Computed properties of Co4IrNiAl2 (Cmmm)

Co4IrNiAl2 was derived from Co4PtNiAl2 (Cmmm; itself made from Co2NiAl by substitution) by replacing Pt by Ir.

How was it computed?
The geometry is from PBEsol (VASP, 500 eV cutoff) under symmetry constraints. Single-point runs followed with r2SCAN-L (VASP). Values from the machine-learned potential MACE-MPA-0 follow a separate relaxation.

Computing times, on virtual CPUs of a shared Intel Xeon server
Method | k-points | One run
PBEsol (VASP) | 9×9×7 | not given
r2SCAN-L (VASP) | 9×9×7 | not given
MACE-MPA-0 | n/a | under 1 s on 1 CPU
PBEsol+DMFT (w2dynamics) | 10×10×8 | 10 min on 8 CPUs
One run is the wall time to compute the 8-atom cell from scratch, at fixed geometry with those k-points, plus any analysis of its bands, orbitals and charges, which differs between methods. DMFT's k-points and times are for primitive cells, which can have fewer atoms, and one run covers its bands and all the iterations of its loop.

r2SCAN-L is an orbital-free form of r2SCAN, which takes the density's Laplacian in place of the kinetic energy density. The density of states is a broadened average over interpolated bands, and can be 20% or more from the value at the Fermi level itself. Bulk Co4IrNiAl2 was computed with parallel spins. At its relaxed geometry under PBEsol, one antiparallel start ends within 15 meV per magnetic atom, so the true order is left open.

Where are the atoms?
data_Co4IrNiAl2
_symmetry_space_group_name_H-M 'Cmmm'
_symmetry_Int_Tables_number 65
_cell_length_a 5.076
_cell_length_b 7.092
_cell_length_c 5.054
_cell_angle_alpha 90
_cell_angle_beta 90
_cell_angle_gamma 90
loop_
_atom_site_label
_atom_site_fract_x
_atom_site_fract_y
_atom_site_fract_z
Al1 0 0 0
Al2 0 0.5 0.5
Co1 0.25 0.25 0.2458
Ni1 0 0.5 0
Ir1 0 0 0.5

What is known of its stability?
At 0 K, MACE-MPA-0 finds no imaginary vibration in a supercell of 64 atoms.

What does the calculation predict?
Property | PBEsol | MACE-MPA-0 | r2SCAN-L
Formation energy (eV/atom) | −0.256 | −0.257 | n/a
Spin moment per atom (μB) | 0.34 | n/a | 0.60
Volume per atom (Å³) | 11.37 | 12.00 | n/a
Bulk modulus (GPa) | n/a | 178 | n/a
Density of states at E_F (states/eV per atom) | 1.03 | n/a | 1.15

It has no band gap in PBEsol, and the states at the Fermi level are mainly Co d. Dynamical mean-field theory (PBEsol+DMFT in w2dynamics; U = 7.3 eV and J = 0.88 eV on Co d; U = 8.5 eV and J = 0.93 eV on Ni d) describes the paramagnet at 600 K. Such results depend on U and J. The paramagnet is a Fermi liquid. It has a mass enhancement of 1.7 and no large unscreened d moment.